Crystal record: InAl5GaP4Sb3 (Cm)

This crystal was built from InGa6As4Sb3 (Cm; itself made from GaAs by substitution) by replacing As by P, then replacing 83.3% of the Ga by Al in an ordered pattern.

How was it computed?
The geometry is from HSE06 (our DFT code, 420 eV cutoff) under symmetry constraints. Values from r2SCAN (our DFT code) and the machine-learned potential PET-OMat-S+D3(BJ) follow a separate relaxation.

Computing times, on virtual CPUs of a shared AMD EPYC server
Method | k-points | One run
HSE06 (our DFT code) | 5×5×2 | 3.4 min on 2 CPUs
r2SCAN (our DFT code) | 6×6×2 | 1.9 min on 1 CPU
DD-r2SCANH (VASP) | 4×4×1 | not given
PET-OMat-S+D3(BJ) | n/a | under 1 s on 1 CPU
One run is the wall time to compute the 14-atom cell from scratch, at fixed geometry with those k-points, plus any analysis of its bands, orbitals and charges, which differs between methods. One run of DD-r2SCANH (VASP) leaves out the run for its permittivity. Semilocal runs correct the energies, forces and stresses of HSE06 (our DFT code) for a coarse k-mesh, and a single run's time leaves them out.

Spin-orbit coupling is left out of the properties listed below, though the crystal holds Sb. The formation energy's elemental references include orthorhombic P. The HSE06 k-mesh is coarse, which can put its gap about 0.05 eV off.

Where are the atoms?
The crystal is monoclinic (Cm). Its primitive cell in extended XYZ format, in Å:
14
Lattice="6.8486 -2.0504 0.0206 6.8486 2.0504 0.0206 -1.2082 0 12.2259" pbc="T T T"
Al 12.317 0 12.043
Al 3.956 0 1.879
Al 7.353 0 3.432
Al 1.12 0 7.012
Al 5.143 0 8.64
Ga 11.392 0 5.269
P 5.052 0 4.015
P 12.483 0 7.431
P 6.042 0 10.856
P 11.31 0 0.711
In 8.615 0 10.848
Sb 8.768 0 5.639
Sb 2.559 0 9.192
Sb 1.284 0 1.99

What does the calculation predict?
Method | Band gap (eV) | Formation energy (eV/atom) | Volume per atom (Å³) | Bulk modulus (GPa)
HSE06 | 0.96 | −0.416 | 24.53 | n/a
r2SCAN | 0.64 | −0.417 | 24.59 | n/a
PET-OMat-S+D3(BJ) | n/a | −0.252 | 24.23 | 65

In HSE06 the gap is nearly direct. PBEsol in our DFT code disagrees on the band gap, giving 0.30 eV. Local-orbital vdW-DF-C09 in the program SIESTA disagrees on the band gap, giving 0.36 eV.

What is known of its stability?
At 0 K, HSE06 finds no imaginary vibration at the zone centre. Its HSE06 energy of mixing from InGa6P4Sb3 and InAl6P4Sb3 in the Cm structure is +6 meV/atom.